Crystal record: Zn3SbI3 (Pm)

The starting structure is a calculated one from the Alexandria database (agm002246293).

VASP relaxed the cell in r2SCAN, with PBE PAW potentials (Zn, Sb, I), a 450 eV cutoff, Gaussian smearing of 0.1 eV. That geometry also served for the hybrid HSE06 (VASP) and PBEsol+SOC (VASP). A copy was also relaxed with PBEsol (VASP).

Computing times, on virtual CPUs of a shared Intel Xeon server
Method | k-points | One run
r2SCAN (VASP) | 5×8×5 | not given
r2SCAN (GPAW) | 5×8×5 | 5.9 min on 8 CPUs
PBEsol (VASP) | 5×8×5 | not given
PBEsol+SOC (VASP) | 5×8×5 | not given
LAK (VASP) | 5×8×5 | not given
HSE06 (VASP) | 3×5×3 | not given
HSE12 (VASP) | 3×5×3 | not given
One run is the wall time to compute the 7-atom cell from scratch, at fixed geometry with those k-points, plus any analysis of its bands, orbitals and charges, which differs between methods.

The formation energy's elemental references include the I2 molecule.

Property | Method and value
Band gap (eV) | r2SCAN gives 1.46, HSE06 gives 1.85, PBEsol gives 0.94, PBEsol+SOC gives 0.88
Formation energy (eV/atom) | r2SCAN gives −0.573, PBEsol gives −0.464
Volume per atom (Å³) | r2SCAN gives 34.24, PBEsol gives 33.18
Harmonic-mean electron mass (m_e) | r2SCAN gives 0.196
Harmonic-mean hole mass (m_e) | r2SCAN gives 0.27
Highest TO phonon at Γ (cm⁻¹) | PBEsol gives 246

In r2SCAN the gap is direct; the valence edge is mainly Sb p and Zn p.

At 0 K, PBEsol finds no imaginary vibration at the zone centre.

Monoclinic, Pm (No. 6), with a = 7.208 Å, b = 4.405 Å, c = 7.549 Å, β = 90.3°
Zn 1a (0.000, 0, 0.001), 1a (0.502, 0, 0.731), 1b (0.965, 1/2, 0.558)
Sb 1a (0.855, 0, 0.692)
I 1a (0.361, 0, 0.051), 1b (0.878, 1/2, 0.197), 1b (0.352, 1/2, 0.553)